K2TiRuF6 (Fm-3m)

This crystal was modelled from K2TiRuO6 (Fm-3m) by replacing O by F.

The geometry is from r2SCAN (our DFT code, 500 eV cutoff) under symmetry constraints. Values from the machine-learned potential SevenNet-0 follow a separate relaxation.

Computing times, on virtual CPUs of a shared AMD EPYC server
Method | k-points | One run
r2SCAN (our DFT code) | 7×7×7 | 51 s on 1 CPU
r2SCAN+D3(BJ)-ATM (our DFT code) | 7×7×7 | 35 s on 1 CPU
OFR2 (VASP) | 7×7×7 | not given
SevenNet-0 | n/a | under 1 s on 1 CPU
PBEsol+DMFT (w2dynamics) | 10×10×10 | not given
One run is the wall time to compute the 10-atom cell from scratch, at fixed geometry with those k-points, plus any analysis of its bands, orbitals and charges, which differs between methods. DMFT's k-points and times are for primitive cells, which can have fewer atoms, and one run covers its bands and all the iterations of its loop.

A machine-learned potential finds that this structure, once disturbed, distorts and gains at least 48 meV per atom. r2SCAN often misses the gap of magnetic compounds like this one. Bulk K2TiRuF6 was computed with parallel spins. At its relaxed geometry under PBEsol, one antiparallel start ends about 15 meV per magnetic atom higher, and no other order was tried.

The crystal is cubic (Fm-3m). Its primitive cell in JSON:
{"lattice_angstrom": [[0.0, 4.2847, 4.2847], [4.2847, 0.0, 4.2847], [4.2847, 4.2847, 0.0]], "species": ["F", "F", "F", "F", "F", "F", "K", "K", "Ti", "Ru"], "fractional": [[0.7722, 0.2278, 0.2278], [0.2278, 0.7722, 0.7722], [0.2278, 0.7722, 0.2278], [0.7722, 0.2278, 0.7722], [0.2278, 0.2278, 0.7722], [0.7722, 0.7722, 0.2278], [0.25, 0.25, 0.25], [0.75, 0.75, 0.75], [0.0, 0.0, 0.0], [0.5, 0.5, 0.5]]}

Formation energy (eV/atom): SevenNet-0 gives −2.282
Volume per atom (Å³): SevenNet-0 gives 15.42

The hybrid HSE06 in our DFT code has no result, as its electronic state failed the program's own checks. The hybrid HSE06 in the program VASP has no result, as it failed a test of convergence. Dynamical mean-field theory (PBEsol+DMFT in w2dynamics; U = 4.8 eV and J = 0.62 eV on Ru d; U = 4.6 eV and J = 0.57 eV on Ti d; a static U of 12 eV on F p) describes the paramagnet at 600 K. Such results depend on U and J, and a gap is typically 0.6 eV off. The paramagnet is an insulator, whose states are 96% Ti and Ru d just below the gap and 95% just above. It has a gap of about 2.3 eV and unscreened d moments of up to 2.9 μB.

At 0 K, PBEsol in our DFT code finds it unstable, with imaginary vibration at the zone centre (down to 75i cm⁻¹).